Relaxed structures: PbSnTe2

Films of PbSnTe2 with (11-20) faces were cut to different thicknesses. Each has the bulk's composition, and bare surfaces. Indices refer to the conventional cell of the ordered crystal (R-3m). On the cubic axes of the simpler crystal in which Sn and Pb aren't told apart, (11-20) is of the type {110}. The in-plane lattice was held at the bulk's, and all atoms relaxed.

PbSnTe2 (R-3m), relaxed in r2SCAN:
{"group": "R-3m", "cell": {"a": 4.561, "c": 44.768}, "sites": [["Pb", "6c", 0, 0, 0.1239], ["Sn", "6c", 0, 0, 0.3739], ["Te", "3a", 0, 0, 0], ["Te", "3b", 0, 0, 0.5], ["Te", "6c", 0, 0, 0.2525]]}

PbSnTe2 (R-3m), relaxed in PBEsol:
{"group": "R-3m", "cell": {"a": 4.5, "c": 44.161}, "sites": [["Pb", "6c", 0, 0, 0.1239], ["Sn", "6c", 0, 0, 0.3738], ["Te", "3a", 0, 0, 0], ["Te", "3b", 0, 0, 0.5], ["Te", "6c", 0, 0, 0.2526]]}

The (11-20) surface of PbSnTe2 (R-3m), 4.5 Å film, relaxed in r2SCAN:
16
Lattice="15.1515 0 0 -1.3734 7.7808 0 0 0 15.2499" pbc="T T F"
Te 7.576 0 6.455
Te 3.298 1.988 6.532
Te 10.48 5.793 6.532
Te -0.687 3.89 6.612
Sn 13.126 0.964 6.727
Sn 0.652 6.816 6.727
Pb 8.999 2.907 6.819
Pb 4.78 4.873 6.819
Pb 5.466 0.983 8.431
Pb 8.312 6.798 8.431
Sn 1.339 2.926 8.523
Sn 12.439 4.855 8.523
Te 0 0 8.638
Te 11.166 1.902 8.718
Te 2.612 5.878 8.718
Te 6.889 3.89 8.795

The (11-20) surface of PbSnTe2 (R-3m), 4.5 Å film, relaxed in PBEsol:
16
Lattice="14.9494 0.0009 0 -1.3546 7.6743 0 0 0 15.2499" pbc="T T F"
Te 7.475 0 6.384
Te 3.254 1.962 6.459
Te -0.677 3.837 6.531
Te 10.341 5.713 6.459
Sn 12.953 0.951 6.793
Sn 0.642 6.724 6.793
Pb 8.878 2.868 6.887
Pb 4.717 4.808 6.887
Pb 5.394 0.97 8.363
Pb 8.201 6.705 8.363
Sn 1.319 2.887 8.457
Sn 12.276 4.788 8.457
Te 0 0 8.719
Te 11.018 1.876 8.791
Te 2.577 5.799 8.791
Te 6.797 3.838 8.866

The (11-20) surface of PbSnTe2 (R-3m), 6.7 Å film, relaxed in r2SCAN:
24
Lattice="15.1515 0 0 -1.3734 7.7808 0 0 0 17.4999" pbc="T T F"
Te 7.576 0 6.505
Sn 13.027 0.774 6.618
Te 3.266 1.932 6.56
Pb 8.94 2.773 6.611
Te -0.687 3.89 6.584
Pb 4.838 5.008 6.611
Te 10.512 5.848 6.56
Sn 0.751 7.007 6.618
Te 0 0 8.75
Pb 5.368 1.002 8.75
Te 11.09 1.942 8.75
Sn 1.15 2.951 8.75
Te 6.889 3.89 8.75
Sn 12.628 4.829 8.75
Te 2.688 5.839 8.75
Pb 8.41 6.779 8.75
Sn 13.027 0.774 10.882
Te 3.266 1.932 10.94
Pb 8.94 2.773 10.889
Te -0.687 3.89 10.916
Pb 4.838 5.008 10.889
Te 10.512 5.848 10.94
Sn 0.751 7.007 10.882
Te 7.576 0 10.995

The (11-20) surface of PbSnTe2 (R-3m), 6.7 Å film, relaxed in PBEsol:
24
Lattice="14.9494 0.0009 0 -1.3546 7.6743 0 0 0 17.4999" pbc="T T F"
Te 7.475 0 6.533
Te 3.227 1.913 6.595
Pb 8.85 2.844 6.618
Te -0.677 3.837 6.616
Pb 4.745 4.831 6.618
Te 10.368 5.762 6.595
Sn 12.919 0.918 6.653
Sn 0.676 6.757 6.653
Te 0 0 8.75
Pb 5.368 0.952 8.75
Te 10.95 1.949 8.75
Sn 1.267 2.868 8.75
Te 6.797 3.838 8.75
Sn 12.328 4.808 8.75
Te 2.644 5.727 8.75
Pb 8.227 6.723 8.75
Sn 12.919 0.918 10.847
Sn 0.676 6.757 10.847
Te 3.227 1.913 10.905
Pb 8.85 2.844 10.882
Te -0.677 3.837 10.884
Pb 4.745 4.831 10.882
Te 10.368 5.762 10.905
Te 7.475 0 10.967

The (11-20) surface of PbSnTe2 (R-3m), 9.0 Å film, relaxed in r2SCAN:
32
Lattice="15.1515 0 0 -1.3734 7.7808 0 0 0 19.7498" pbc="T T F"
Te 7.576 0 6.307
Te 3.326 1.952 6.371
Te -0.687 3.89 6.42
Te 10.452 5.829 6.371
Sn 13.121 0.977 6.672
Pb 8.992 2.921 6.651
Pb 4.786 4.86 6.651
Sn 0.657 6.804 6.672
Pb 5.481 0.959 8.341
Pb 8.297 6.822 8.341
Sn 1.345 2.905 8.351
Sn 12.433 4.876 8.351
Te 0 0 8.61
Te 11.11 1.952 8.636
Te 2.668 5.828 8.636
Te 6.889 3.89 8.661
Te 7.576 0 11.089
Te 3.355 1.938 11.114
Te -0.687 3.89 11.14
Te 10.423 5.843 11.114
Sn 13.12 0.985 11.399
Pb 8.984 2.931 11.408
Pb 4.794 4.849 11.408
Sn 0.658 6.795 11.399
Pb 5.473 0.97 13.098
Sn 1.343 2.913 13.078
Sn 12.435 4.868 13.078
Pb 8.306 6.811 13.098
Te 0 0 13.329
Te 11.138 1.938 13.379
Te 6.889 3.89 13.443
Te 2.64 5.842 13.379

The (11-20) surface of PbSnTe2 (R-3m), 9.0 Å film, relaxed in PBEsol:
32
Lattice="14.9494 0.0009 0 -1.3546 7.6743 0 0 0 19.7498" pbc="T T F"
Te 7.475 0 6.328
Te 3.282 1.918 6.403
Te 10.313 5.758 6.403
Te -0.677 3.837 6.465
Sn 12.951 0.967 6.801
Pb 8.875 2.884 6.764
Pb 4.72 4.791 6.764
Sn 0.644 6.708 6.801
Pb 5.412 0.944 8.372
Sn 1.332 2.864 8.41
Sn 12.263 4.812 8.41
Pb 8.183 6.731 8.372
Te 0 0 8.768
Te 10.959 1.932 8.771
Te 6.797 3.838 8.775
Te 2.636 5.743 8.771
Te 7.475 0 10.975
Te 3.313 1.906 10.979
Te -0.677 3.837 10.982
Te 10.282 5.769 10.979
Sn 12.94 0.975 11.34
Sn 0.655 6.701 11.34
Pb 8.86 2.894 11.377
Pb 4.735 4.781 11.377
Sn 1.321 2.871 12.948
Sn 12.273 4.805 12.948
Pb 5.397 0.954 12.986
Pb 8.198 6.721 12.986
Te 0 0 13.285
Te 10.99 1.92 13.347
Te 2.604 5.755 13.347
Te 6.797 3.838 13.422

The (11-20) surface of PbSnTe2 (R-3m), 11.2 Å film, relaxed in r2SCAN:
40
Lattice="15.1515 0 0 -1.3734 7.7808 0 0 0 21.9998" pbc="T T F"
Te 7.576 0 6.415
Te 3.308 1.93 6.488
Te -0.687 3.89 6.544
Te 10.47 5.851 6.488
Pb 8.984 2.888 6.594
Pb 4.794 4.893 6.594
Sn 13.109 0.934 6.658
Sn 0.669 6.847 6.658
Pb 5.469 0.962 8.59
Sn 1.327 2.91 8.57
Te 6.889 3.89 8.641
Sn 12.452 4.871 8.57
Pb 8.309 6.818 8.59
Te 0 0 8.694
Te 11.106 1.962 8.665
Te 2.672 5.819 8.665
Te 7.576 0 11
Sn 13.134 1.012 11
Te 3.377 1.893 11
Pb 9.004 2.965 11
Te -0.687 3.89 11
Pb 4.774 4.816 11
Te 10.401 5.887 11
Sn 0.644 6.769 11
Te 0 0 13.306
Te 11.106 1.962 13.335
Te 2.672 5.819 13.335
Pb 5.469 0.962 13.41
Sn 1.327 2.91 13.43
Te 6.889 3.89 13.359
Sn 12.452 4.871 13.43
Pb 8.309 6.818 13.41
Sn 13.109 0.934 15.342
Sn 0.669 6.847 15.342
Pb 8.984 2.888 15.406
Pb 4.794 4.893 15.406
Te 3.308 1.93 15.512
Te -0.687 3.89 15.456
Te 10.47 5.851 15.512
Te 7.576 0 15.585

The (11-20) surface of PbSnTe2 (R-3m), 11.2 Å film, relaxed in PBEsol:
40
Lattice="14.9494 0.0009 0 -1.3546 7.6743 0 0 0 21.9998" pbc="T T F"
Te 7.475 0 6.472
Te 3.265 1.901 6.546
Te 10.33 5.775 6.546
Pb 8.882 2.881 6.644
Te -0.677 3.837 6.606
Pb 4.713 4.794 6.644
Sn 12.954 0.963 6.719
Sn 0.641 6.713 6.719
Pb 5.407 0.943 8.615
Pb 8.188 6.732 8.615
Te 10.954 1.944 8.721
Sn 1.325 2.863 8.65
Te 6.797 3.838 8.686
Sn 12.27 4.813 8.65
Te 2.641 5.731 8.721
Te 0 0 8.756
Te 7.475 0 11
Sn 12.943 0.982 11
Te 3.318 1.874 11
Pb 8.865 2.906 11
Te -0.677 3.837 11
Pb 4.73 4.769 11
Te 10.277 5.801 11
Sn 0.652 6.693 11
Te 0 0 13.244
Te 10.954 1.944 13.279
Sn 1.325 2.863 13.35
Te 6.797 3.838 13.314
Sn 12.27 4.813 13.35
Te 2.641 5.731 13.279
Pb 5.407 0.943 13.385
Pb 8.188 6.732 13.385
Sn 12.954 0.963 15.281
Sn 0.641 6.713 15.281
Pb 8.882 2.881 15.355
Te -0.677 3.837 15.394
Pb 4.713 4.794 15.355
Te 7.475 0 15.528
Te 3.265 1.901 15.454
Te 10.33 5.775 15.454
